Relaxed structures: Sc3In2N5

One point defect at a time was put into Sc3In2N5: Sc vacancy (site 1 of 2); Sc vacancy (site 2 of 2); Sc-on-In antisite. The perfect cell has 30 atoms. Its lattice was held, and the atoms relaxed.

A neutral Sc vacancy (site 1 of 2) in Sc3In2N5 (R-3m), 30-atom cell, spin-polarized, relaxed in PBEsol (VASP):
{"group": "C2/m", "cell": {"a": 5.601, "b": 9.701, "c": 13.103, "beta": 98.19}, "sites": [["In", "4i", 0.111, 0.5, 0.3036], ["In", "8j", 0.0963, 0.1617, 0.3036], ["N", "2b", 0, 0.5, 0], ["N", "4g", 0, 0.1663, 0], ["N", "4i", 0.1017, 0, 0.8048], ["N", "4i", 0.1786, 0.5, 0.6007], ["N", "8j", 0.1032, 0.3333, 0.8093], ["N", "8j", 0.2111, 0.1774, 0.6007], ["Sc", "4h", 0, 0.3334, 0.5], ["Sc", "4i", 0.2025, 0, 0.0995], ["Sc", "8j", 0.1988, 0.332, 0.1002]]}

A neutral Sc vacancy (site 2 of 2) in Sc3In2N5 (R-3m), 30-atom cell, spin-polarized, relaxed in PBEsol (VASP):
29
Lattice="0 5.601 0 4.8506 2.8005 0 -1.6169 -0.9335 -12.9696" pbc="T T T"
Sc 0 0 -11.71
Sc 1.617 2.8 -11.71
N 1.51 0.996 -10.381
N 3.234 3.61 -10.381
N 0.107 3.796 -10.382
In -0.044 1.893 -9.138
In 1.662 4.693 -9.139
In 3.234 7.417 -9.138
N 0 0 -7.679
N 1.617 2.801 -7.679
N 3.233 5.601 -7.749
Sc 1.603 0.942 -6.494
Sc 0.015 3.742 -6.49
Sc 3.234 3.718 -6.494
N -0.001 1.873 -5.253
N 1.618 4.668 -5.253
N 3.238 7.464 -5.253
In 0 0.008 -3.865
In 1.624 2.797 -3.865
In 3.227 5.597 -3.866
N 1.616 0.933 -2.543
N -0.001 3.734 -2.517
N 3.233 3.734 -2.543
Sc 0 1.915 -1.216
Sc 1.575 4.643 -1.216
Sc 3.275 7.444 -1.216
N -0.001 0.151 -0.078
N 1.747 2.724 -0.078
N 3.102 5.525 -0.078

A neutral Sc-on-In antisite in Sc3In2N5 (R-3m), 30-atom cell, relaxed in PBEsol (VASP):
30
Lattice="0 5.601 0 4.8506 2.8005 0 -1.6169 -0.9335 -12.9696" pbc="T T T"
N 1.617 4.668 -12.959
Sc 1.617 2.803 -11.685
Sc 0.002 5.6 -11.685
Sc 3.232 5.6 -11.685
N 1.616 0.935 -10.454
N 0 3.734 -10.454
N 3.235 3.732 -10.454
In 0 1.867 -9.087
In 3.234 1.867 -9.087
In 1.617 4.668 -9.088
N 0 0 -7.712
N 1.617 2.801 -7.712
N 3.234 5.601 -7.73
Sc -0.003 3.732 -6.484
Sc 3.234 3.737 -6.484
Sc 1.62 6.533 -6.484
N -0.045 1.893 -5.235
N 1.662 4.693 -5.235
N 3.234 7.416 -5.235
In 0 0 -3.882
In 1.617 2.8 -3.882
Sc 3.234 5.601 -3.882
N -0.045 3.708 -2.53
N 3.234 3.786 -2.529
N 1.662 6.509 -2.529
Sc -0.001 1.867 -1.287
Sc 1.618 4.668 -1.287
Sc 3.234 7.467 -1.287
N 0 0 -0.008
N 1.617 2.801 -0.008
